Relaxed structures: InAl2BAs4

One point defect at a time was put into InAl2BAs4: B vacancy; As-on-Al antisite (site 2 of 2); B-on-As antisite (next to 3 Al and 1 In). The perfect cell has 32 atoms. Its lattice was held, and the atoms relaxed.

InAl2BAs4 (R3m), relaxed in r2SCAN+rVV10:
{"group": "R3m", "cell": {"a": 3.937, "c": 38.997}, "sites": [["Al", "3a", 0, 0, 0.5037], ["Al", "3a", 0, 0, 0.7524], ["As", "3a", 0, 0, 0.064], ["As", "3a", 0, 0, 0.3019], ["As", "3a", 0, 0, 0.5666], ["As", "3a", 0, 0, 0.815], ["B", "3a", 0, 0, 0.2492], ["In", "3a", 0, 0, 0.9973]]}

A neutral B vacancy in InAl2BAs4 (R3m), 32-atom cell, relaxed in r2SCAN:
{"group": "R3m", "cell": {"a": 7.9, "c": 39.089}, "sites": [["Al", "3a", 0, 0, 0.0062], ["Al", "3a", 0, 0, 0.2494], ["Al", "9b", 0.0055, 0.5027, 0.0043], ["Al", "9b", 0.1677, 0.3353, 0.5874], ["As", "3a", 0, 0, 0.0689], ["As", "3a", 0, 0, 0.3133], ["As", "3a", 0, 0, 0.5667], ["As", "3a", 0, 0, 0.7623], ["As", "9b", 0.0049, 0.5025, 0.564], ["As", "9b", 0.0059, 0.503, 0.8052], ["As", "9b", 0.035, 0.5175, 0.0681], ["As", "9b", 0.167, 0.3339, 0.6508], ["B", "9b", 0.176, 0.3519, 0.0862], ["In", "3a", 0, 0, 0.4994], ["In", "9b", 0.056, 0.528, 0.4955]]}

A neutral B vacancy in InAl2BAs4 (R3m), 32-atom cell, relaxed in PBEsol:
{"group": "R3m", "cell": {"a": 7.867, "c": 39.054}, "sites": [["Al", "3a", 0, 0, 0.751], ["Al", "3a", 0, 0, 0.9934], ["Al", "9b", 0.0019, 0.501, 0.746], ["Al", "9b", 0.1694, 0.3388, 0.3285], ["As", "3a", 0, 0, 0.2352], ["As", "3a", 0, 0, 0.4338], ["As", "3a", 0, 0, 0.6868], ["As", "3a", 0, 0, 0.9306], ["As", "9b", 0.0007, 0.5003, 0.6826], ["As", "9b", 0.1695, 0.3391, 0.7701], ["As", "9b", 0.1702, 0.3405, 0.5284], ["As", "9b", 0.1839, 0.3679, 0.2645], ["B", "9b", 0.0184, 0.5092, 0.2473], ["In", "3a", 0, 0, 0.5009], ["In", "9b", 0.195, 0.39, 0.8384]]}

A neutral B vacancy in InAl2BAs4 (R3m), 32-atom cell, relaxed in r2SCAN+rVV10:
{"group": "R3m", "cell": {"a": 7.874, "c": 38.997}, "sites": [["Al", "3a", 0, 0, 0.7509], ["Al", "3a", 0, 0, 0.9937], ["Al", "9b", 0.0022, 0.5011, 0.7459], ["Al", "9b", 0.1696, 0.3392, 0.329], ["As", "3a", 0, 0, 0.2376], ["As", "3a", 0, 0, 0.4333], ["As", "3a", 0, 0, 0.6871], ["As", "3a", 0, 0, 0.931], ["As", "9b", 0.0007, 0.5003, 0.6826], ["As", "9b", 0.1693, 0.3386, 0.7696], ["As", "9b", 0.1698, 0.3397, 0.528], ["As", "9b", 0.1841, 0.3683, 0.2652], ["B", "9b", 0.0176, 0.5088, 0.247], ["In", "3a", 0, 0, 0.5005], ["In", "9b", 0.1955, 0.3911, 0.8379]]}

A neutral As-on-Al antisite (site 2 of 2) in InAl2BAs4 (R3m), 32-atom cell, spin-polarized, relaxed in r2SCAN:
{"group": "R3m", "cell": {"a": 7.9, "c": 39.089}, "sites": [["Al", "3a", 0, 0, 0.5039], ["Al", "9b", 0.0032, 0.5016, 0.7529], ["Al", "9b", 0.1684, 0.3368, 0.8376], ["As", "3a", 0, 0, 0.0637], ["As", "3a", 0, 0, 0.3012], ["As", "3a", 0, 0, 0.5667], ["As", "3a", 0, 0, 0.7527], ["As", "3a", 0, 0, 0.8187], ["As", "9b", 0.0153, 0.5077, 0.0628], ["As", "9b", 0.1668, 0.3336, 0.1485], ["As", "9b", 0.1669, 0.3339, 0.6351], ["As", "9b", 0.1671, 0.3342, 0.9002], ["B", "3a", 0, 0, 0.249], ["B", "9b", 0.0001, 0.5, 0.2491], ["In", "3a", 0, 0, 0.9968], ["In", "9b", 0.0011, 0.5006, 0.9961]]}

A neutral As-on-Al antisite (site 2 of 2) in InAl2BAs4 (R3m), 32-atom cell, spin-polarized, relaxed in PBEsol:
{"group": "R3m", "cell": {"a": 7.867, "c": 39.054}, "sites": [["Al", "3a", 0, 0, 0.4957], ["Al", "9b", 0.0031, 0.5015, 0.4955], ["Al", "9b", 0.1689, 0.3379, 0.5803], ["As", "3a", 0, 0, 0.1822], ["As", "3a", 0, 0, 0.2474], ["As", "3a", 0, 0, 0.4329], ["As", "3a", 0, 0, 0.6991], ["As", "3a", 0, 0, 0.9368], ["As", "9b", 0.0002, 0.5001, 0.1847], ["As", "9b", 0.0003, 0.5001, 0.4328], ["As", "9b", 0.1668, 0.3336, 0.0318], ["As", "9b", 0.1742, 0.3485, 0.2705], ["B", "3a", 0, 0, 0.7513], ["B", "9b", 0.167, 0.334, 0.0843], ["In", "3a", 0, 0, 0.0036], ["In", "9b", 0.1675, 0.3349, 0.3371]]}

A neutral As-on-Al antisite (site 2 of 2) in InAl2BAs4 (R3m), 32-atom cell, spin-polarized, relaxed in r2SCAN+rVV10:
{"group": "R3m", "cell": {"a": 7.874, "c": 38.997}, "sites": [["Al", "3a", 0, 0, 0.4961], ["Al", "9b", 0.0035, 0.5017, 0.4957], ["Al", "9b", 0.1684, 0.3368, 0.5805], ["As", "3a", 0, 0, 0.1813], ["As", "3a", 0, 0, 0.2473], ["As", "3a", 0, 0, 0.4332], ["As", "3a", 0, 0, 0.6987], ["As", "3a", 0, 0, 0.9364], ["As", "9b", 0.0002, 0.5001, 0.1848], ["As", "9b", 0.0004, 0.5002, 0.6982], ["As", "9b", 0.0009, 0.5004, 0.4331], ["As", "9b", 0.1743, 0.3485, 0.2706], ["B", "3a", 0, 0, 0.751], ["B", "9b", 0.1667, 0.3334, 0.0843], ["In", "3a", 0, 0, 0.0032], ["In", "9b", 0.1672, 0.3344, 0.3371]]}

A neutral B-on-As antisite (next to 3 Al and 1 In) in InAl2BAs4 (R3m), 32-atom cell, relaxed in r2SCAN:
{"group": "R3m", "cell": {"a": 7.9, "c": 39.089}, "sites": [["Al", "3a", 0, 0, 0.0018], ["Al", "3a", 0, 0, 0.2506], ["Al", "9b", 0.0406, 0.5203, 0.2497], ["Al", "9b", 0.1675, 0.3349, 0.3357], ["As", "3a", 0, 0, 0.0662], ["As", "3a", 0, 0, 0.3141], ["As", "3a", 0, 0, 0.8021], ["As", "9b", 0.0008, 0.5004, 0.3134], ["As", "9b", 0.0009, 0.5005, 0.0659], ["As", "9b", 0.0069, 0.5034, 0.5649], ["As", "9b", 0.1733, 0.3466, 0.1356], ["B", "3a", 0, 0, 0.5652], ["B", "3a", 0, 0, 0.7499], ["B", "9b", 0.1686, 0.3372, 0.0833], ["In", "3a", 0, 0, 0.5083], ["In", "9b", 0.1689, 0.3378, 0.832]]}

A neutral B-on-As antisite (next to 3 Al and 1 In) in InAl2BAs4 (R3m), 32-atom cell, relaxed in PBEsol:
{"group": "R3m", "cell": {"a": 7.867, "c": 39.054}, "sites": [["Al", "3a", 0, 0, 0.7495], ["Al", "3a", 0, 0, 0.9979], ["Al", "9b", 0.0019, 0.5009, 0.9974], ["Al", "9b", 0.1879, 0.3758, 0.0838], ["As", "3a", 0, 0, 0.198], ["As", "3a", 0, 0, 0.686], ["As", "3a", 0, 0, 0.9334], ["As", "9b", 0.0144, 0.5072, 0.1979], ["As", "9b", 0.1669, 0.3338, 0.0201], ["As", "9b", 0.167, 0.334, 0.267], ["As", "9b", 0.171, 0.342, 0.7684], ["B", "3a", 0, 0, 0.2503], ["B", "3a", 0, 0, 0.4353], ["B", "9b", 0.0034, 0.5017, 0.2502], ["In", "3a", 0, 0, 0.4917], ["In", "9b", 0.0051, 0.5026, 0.5012]]}

A neutral B-on-As antisite (next to 3 Al and 1 In) in InAl2BAs4 (R3m), 32-atom cell, relaxed in r2SCAN+rVV10:
{"group": "R3m", "cell": {"a": 7.874, "c": 38.997}, "sites": [["Al", "3a", 0, 0, 0.7494], ["Al", "3a", 0, 0, 0.9982], ["Al", "9b", 0.0017, 0.5008, 0.9976], ["Al", "9b", 0.187, 0.374, 0.0836], ["As", "3a", 0, 0, 0.1979], ["As", "3a", 0, 0, 0.6859], ["As", "3a", 0, 0, 0.9338], ["As", "9b", 0.0134, 0.5067, 0.1977], ["As", "9b", 0.167, 0.334, 0.0199], ["As", "9b", 0.167, 0.3341, 0.2674], ["As", "9b", 0.1703, 0.3406, 0.7684], ["B", "3a", 0, 0, 0.2502], ["B", "3a", 0, 0, 0.4349], ["B", "9b", 0.0036, 0.5018, 0.2501], ["In", "3a", 0, 0, 0.4917], ["In", "9b", 0.0046, 0.5023, 0.5012]]}
